Relaxed structures: CdSnO3

In CdSnO3, one Sn atom in 8 was replaced by Mn or Fe. All runs used one cell of 40 atoms, in which the atoms and the lattice relaxed.

Mn substituting for Sn in CdSnO3 (R-3), 1 in 8, spin-polarized, relaxed in r2SCAN:
{"group": "R3", "cell": {"a": 10.864, "c": 15.013}, "sites": [["Cd", "3a", 0, 0, 0.134], ["Cd", "3a", 0, 0, 0.8648], ["Cd", "9b", 0.1663, 0.8325, 0.4673], ["Cd", "9b", 0.1678, 0.3398, 0.2], ["Mn", "3a", 0, 0, 0.6604], ["O", "9b", 0.0073, 0.8147, 0.0756], ["O", "9b", 0.0098, 0.3177, 0.0767], ["O", "9b", 0.0102, 0.8635, 0.7407], ["O", "9b", 0.0213, 0.1605, 0.596], ["O", "9b", 0.0262, 0.6776, 0.5883], ["O", "9b", 0.1486, 0.4692, 0.5886], ["O", "9b", 0.157, 0.014, 0.2566], ["O", "9b", 0.1771, 0.1517, 0.4096], ["Sn", "3a", 0, 0, 0.3452], ["Sn", "9b", 0.0011, 0.5007, 0.6539], ["Sn", "9b", 0.007, 0.5037, 0.3452]]}

Mn substituting for Sn in CdSnO3 (R-3), 1 in 8, spin-polarized, relaxed in PBEsol:
{"group": "R3", "cell": {"a": 10.872, "c": 14.943}, "sites": [["Cd", "3a", 0, 0, 0.1333], ["Cd", "3a", 0, 0, 0.8657], ["Cd", "9b", 0.1665, 0.8319, 0.4664], ["Cd", "9b", 0.1677, 0.3404, 0.2007], ["Mn", "3a", 0, 0, 0.6604], ["O", "9b", 0.0076, 0.8151, 0.0762], ["O", "9b", 0.0098, 0.8643, 0.7412], ["O", "9b", 0.0105, 0.3184, 0.0774], ["O", "9b", 0.0206, 0.1592, 0.596], ["O", "9b", 0.0261, 0.6783, 0.5874], ["O", "9b", 0.1491, 0.4691, 0.5878], ["O", "9b", 0.1565, 0.0134, 0.2559], ["O", "9b", 0.1776, 0.1525, 0.4104], ["Sn", "3a", 0, 0, 0.3456], ["Sn", "9b", 0.0011, 0.501, 0.6535], ["Sn", "9b", 0.0073, 0.5037, 0.3455]]}

Fe substituting for Sn in CdSnO3 (R-3), 1 in 8, spin-polarized, relaxed in r2SCAN:
{"group": "R3", "cell": {"a": 10.881, "c": 15.003}, "sites": [["Cd", "3a", 0, 0, 0.134], ["Cd", "3a", 0, 0, 0.8631], ["Cd", "9b", 0.1661, 0.832, 0.4679], ["Cd", "9b", 0.1675, 0.3386, 0.1998], ["Fe", "3a", 0, 0, 0.6564], ["O", "9b", 0.0085, 0.8157, 0.0761], ["O", "9b", 0.0095, 0.3181, 0.0766], ["O", "9b", 0.0117, 0.8623, 0.7415], ["O", "9b", 0.0238, 0.1647, 0.5938], ["O", "9b", 0.0256, 0.677, 0.589], ["O", "9b", 0.1498, 0.4705, 0.5892], ["O", "9b", 0.1568, 0.0141, 0.2568], ["O", "9b", 0.1772, 0.1515, 0.4099], ["Sn", "3a", 0, 0, 0.3455], ["Sn", "9b", 0.0009, 0.5003, 0.654], ["Sn", "9b", 0.0056, 0.5034, 0.3458]]}

Fe substituting for Sn in CdSnO3 (R-3), 1 in 8, spin-polarized, relaxed in PBEsol:
{"group": "R3", "cell": {"a": 10.888, "c": 14.941}, "sites": [["Cd", "3a", 0, 0, 0.1334], ["Cd", "3a", 0, 0, 0.8641], ["Cd", "9b", 0.1663, 0.8311, 0.4668], ["Cd", "9b", 0.1672, 0.3391, 0.2002], ["Fe", "3a", 0, 0, 0.6563], ["O", "9b", 0.0088, 0.8161, 0.0766], ["O", "9b", 0.0103, 0.3191, 0.0773], ["O", "9b", 0.0116, 0.8639, 0.742], ["O", "9b", 0.0223, 0.1618, 0.5945], ["O", "9b", 0.0255, 0.6782, 0.588], ["O", "9b", 0.1499, 0.4699, 0.5884], ["O", "9b", 0.1564, 0.0135, 0.256], ["O", "9b", 0.1776, 0.1525, 0.4106], ["Sn", "3a", 0, 0, 0.346], ["Sn", "9b", 0.0009, 0.5006, 0.6535], ["Sn", "9b", 0.0061, 0.5035, 0.3462]]}
